Relaxed structures: PdNi2Au3Sn6

Films of PdNi2Au3Sn6 with (10-10) faces were cut to different thicknesses. Each has the bulk's composition, and bare surfaces. The in-plane lattice was held at the bulk's, and all atoms relaxed.

PdNi2Au3Sn6 (P-3m1), relaxed in PBEsol:
{"group": "P-3m1", "cell": {"a": 4.119, "c": 16.166}, "sites": [["Au", "1a", 0, 0, 0], ["Au", "2c", 0, 0, 0.325], ["Ni", "2c", 0, 0, 0.1624], ["Pd", "1b", 0, 0, 0.5], ["Sn", "2d", "1/3", "2/3", 0.232], ["Sn", "2d", "1/3", "2/3", 0.5815], ["Sn", "2d", "1/3", "2/3", 0.9056]]}

The (10-10) surface of PdNi2Au3Sn6 (P-3m1), 3.6 Å film, relaxed in r2SCAN:
12
Lattice="4.1383 0 0 0 16.287 0 0 0 15.3778" pbc="T T F"
Sn 0 3.777 6.603
Sn 0 9.522 6.776
Sn 0 14.758 6.753
Au 2.069 0 7.689
Ni 2.069 2.666 7.706
Au 2.069 5.277 7.658
Pd 2.069 8.143 7.689
Au 2.069 11.01 7.72
Ni 2.069 13.621 7.671
Sn 0 1.529 8.625
Sn 0 6.765 8.601
Sn 0 12.51 8.775

The (10-10) surface of PdNi2Au3Sn6 (P-3m1), 3.6 Å film, relaxed in PBEsol:
12
Lattice="4.1184 0 0 0 16.1667 0 0 0 15.3778" pbc="T T F"
Sn 0 3.764 6.611
Sn 0 9.447 6.767
Sn 0 14.651 6.758
Au 2.059 5.25 7.65
Au 2.059 0 7.689
Ni 2.059 2.649 7.691
Pd 2.059 8.083 7.689
Au 2.059 10.917 7.728
Ni 2.059 13.517 7.687
Sn 0 1.515 8.62
Sn 0 6.719 8.611
Sn 0 12.402 8.767

The (10-10) surface of PdNi2Au3Sn6 (P-3m1), 7.1 Å film, relaxed in r2SCAN:
24
Lattice="4.1383 0 0 0 16.287 0 0 0 18.9446" pbc="T T F"
Sn 0 9.558 6.648
Sn 0 3.787 6.665
Sn 0 14.788 6.673
Au 2.069 0.052 7.752
Ni 2.069 2.729 7.76
Au 2.069 5.346 7.77
Pd 2.069 8.241 7.757
Au 2.069 11.045 7.783
Ni 2.069 13.723 7.785
Sn 0 6.868 8.736
Sn 0 1.544 8.768
Sn 0 12.543 8.785
Sn 2.069 3.744 10.16
Sn 2.069 9.419 10.209
Sn 2.069 14.743 10.177
Ni 0 2.564 11.159
Au 0 5.242 11.161
Pd 0 8.046 11.188
Au 0 10.941 11.175
Ni 0 13.558 11.184
Au 0 16.235 11.192
Sn 2.069 1.499 12.272
Sn 2.069 6.729 12.297
Sn 2.069 12.5 12.279

The (10-10) surface of PdNi2Au3Sn6 (P-3m1), 7.1 Å film, relaxed in PBEsol:
24
Lattice="4.1184 0 0 0 16.1667 0 0 0 18.9446" pbc="T T F"
Sn 0 9.464 6.648
Sn 0 3.744 6.681
Sn 0 14.654 6.689
Au 2.059 0.043 7.737
Pd 2.059 8.147 7.731
Ni 2.059 2.687 7.753
Au 2.059 5.307 7.752
Au 2.059 10.946 7.765
Ni 2.059 13.588 7.775
Sn 0 1.514 8.802
Sn 0 6.812 8.78
Sn 0 12.419 8.817
Sn 2.059 3.748 10.127
Sn 2.059 14.652 10.143
Sn 2.059 9.355 10.164
Ni 0 2.579 11.17
Au 0 5.221 11.18
Pd 0 8.02 11.213
Au 0 10.859 11.193
Ni 0 13.479 11.191
Au 0 16.123 11.207
Sn 2.059 1.513 12.255
Sn 2.059 6.703 12.297
Sn 2.059 12.423 12.264

The (10-10) surface of PdNi2Au3Sn6 (P-3m1), 10.7 Å film, relaxed in r2SCAN:
36
Lattice="4.1383 0 0 0 16.287 0 0 0 22.5114" pbc="T T F"
Sn 0 9.594 6.547
Sn 0 3.807 6.588
Sn 0 14.777 6.611
Au 2.069 0.068 7.741
Ni 2.069 2.73 7.738
Au 2.069 5.375 7.72
Pd 2.069 8.236 7.699
Au 2.069 11.075 7.733
Ni 2.069 13.709 7.774
Sn 0 1.576 8.805
Sn 0 6.859 8.789
Sn 0 12.551 8.852
Sn 2.069 3.783 10.074
Sn 2.069 9.465 10.077
Sn 2.069 14.761 10.105
Ni 0 2.65 11.235
Au 0 5.302 11.242
Au 0 0 11.256
Pd 0 8.143 11.256
Au 0 10.985 11.269
Ni 0 13.637 11.277
Sn 2.069 1.526 12.407
Sn 2.069 6.822 12.434
Sn 2.069 12.504 12.438
Sn 0 3.736 13.659
Sn 0 9.428 13.723
Sn 0 14.711 13.706
Ni 2.069 2.578 14.737
Au 2.069 5.212 14.779
Pd 2.069 8.051 14.812
Au 2.069 10.912 14.791
Ni 2.069 13.557 14.773
Au 2.069 16.219 14.771
Sn 0 1.51 15.901
Sn 0 12.48 15.923
Sn 0 6.693 15.964

The (10-10) surface of PdNi2Au3Sn6 (P-3m1), 10.7 Å film, relaxed in PBEsol:
36
Lattice="4.1184 0 0 0 16.1667 0 0 0 22.5114" pbc="T T F"
Sn 0 3.763 6.625
Sn 0 9.49 6.563
Sn 0 14.654 6.641
Au 2.059 0.058 7.735
Au 2.059 5.329 7.721
Pd 2.059 8.148 7.696
Au 2.059 10.972 7.722
Ni 2.059 2.689 7.765
Ni 2.059 13.582 7.786
Sn 0 1.532 8.839
Sn 0 6.802 8.81
Sn 0 12.419 8.869
Sn 2.059 3.773 10.08
Sn 2.059 9.39 10.065
Sn 2.059 14.659 10.1
Ni 0 2.637 11.243
Au 0 5.276 11.243
Au 0 0 11.256
Pd 0 8.083 11.256
Au 0 10.891 11.268
Ni 0 13.529 11.269
Sn 2.059 1.508 12.412
Sn 2.059 6.777 12.447
Sn 2.059 12.394 12.432
Sn 0 3.748 13.642
Sn 0 9.365 13.701
Sn 0 14.634 13.672
Ni 2.059 2.585 14.725
Ni 2.059 13.478 14.747
Au 2.059 5.195 14.789
Pd 2.059 8.019 14.815
Au 2.059 10.838 14.791
Au 2.059 16.109 14.777
Sn 0 1.512 15.871
Sn 0 6.677 15.948
Sn 0 12.404 15.886
